Relaxed structures: Nb2MoRu

In Nb2MoRu, every Ru atom was replaced by Rh, Ir or Pt. Each began in the structure of Nb2MoRu, and the atoms and the lattice relaxed within its symmetry.

Nb2MoRu (Fm-3m), relaxed in AM05 (Quantum ESPRESSO):
{"group": "Fm-3m", "cell": {"a": 6.323}, "sites": [["Mo", "4a", 0, 0, 0], ["Nb", "8c", 0.25, 0.25, 0.25], ["Ru", "4b", 0, 0, 0.5]]}

Nb2MoRu (Fm-3m), relaxed in MS2 (VASP):
{"group": "Fm-3m", "cell": {"a": 6.373}, "sites": [["Mo", "4a", 0, 0, 0], ["Nb", "8c", 0.25, 0.25, 0.25], ["Ru", "4b", 0, 0, 0.5]]}

Nb2MoRh (Fm-3m), relaxed in PBEsol (our DFT code):
{"group": "Fm-3m", "cell": {"a": 6.341}, "sites": [["Mo", "4a", 0, 0, 0], ["Nb", "8c", 0.25, 0.25, 0.25], ["Rh", "4b", 0, 0, 0.5]]}

Nb2MoRh (Fm-3m), relaxed in AM05 (Quantum ESPRESSO):
{"group": "Fm-3m", "cell": {"a": 6.338}, "sites": [["Mo", "4a", 0, 0, 0], ["Nb", "8c", 0.25, 0.25, 0.25], ["Rh", "4b", 0, 0, 0.5]]}

Nb2MoRh (Fm-3m), relaxed in MS2 (VASP):
{"group": "Fm-3m", "cell": {"a": 6.385}, "sites": [["Mo", "4a", 0, 0, 0], ["Nb", "8c", 0.25, 0.25, 0.25], ["Rh", "4b", 0, 0, 0.5]]}

Nb2MoIr (Fm-3m), relaxed in AM05 (Quantum ESPRESSO):
{"group": "Fm-3m", "cell": {"a": 6.346}, "sites": [["Ir", "4b", 0, 0, 0.5], ["Mo", "4a", 0, 0, 0], ["Nb", "8c", 0.25, 0.25, 0.25]]}

Nb2MoIr (Fm-3m), relaxed in MS2 (VASP):
{"group": "Fm-3m", "cell": {"a": 6.39}, "sites": [["Ir", "4b", 0, 0, 0.5], ["Mo", "4a", 0, 0, 0], ["Nb", "8c", 0.25, 0.25, 0.25]]}

Nb2MoPt (Fm-3m), relaxed in PBEsol (our DFT code):
{"group": "Fm-3m", "cell": {"a": 6.396}, "sites": [["Mo", "4a", 0, 0, 0], ["Nb", "8c", 0.25, 0.25, 0.25], ["Pt", "4b", 0, 0, 0.5]]}

Nb2MoPt (Fm-3m), relaxed in AM05 (Quantum ESPRESSO):
{"group": "Fm-3m", "cell": {"a": 6.392}, "sites": [["Mo", "4a", 0, 0, 0], ["Nb", "8c", 0.25, 0.25, 0.25], ["Pt", "4b", 0, 0, 0.5]]}

Nb2MoPt (Fm-3m), relaxed in MS2 (VASP):
{"group": "Fm-3m", "cell": {"a": 6.434}, "sites": [["Mo", "4a", 0, 0, 0], ["Nb", "8c", 0.25, 0.25, 0.25], ["Pt", "4b", 0, 0, 0.5]]}
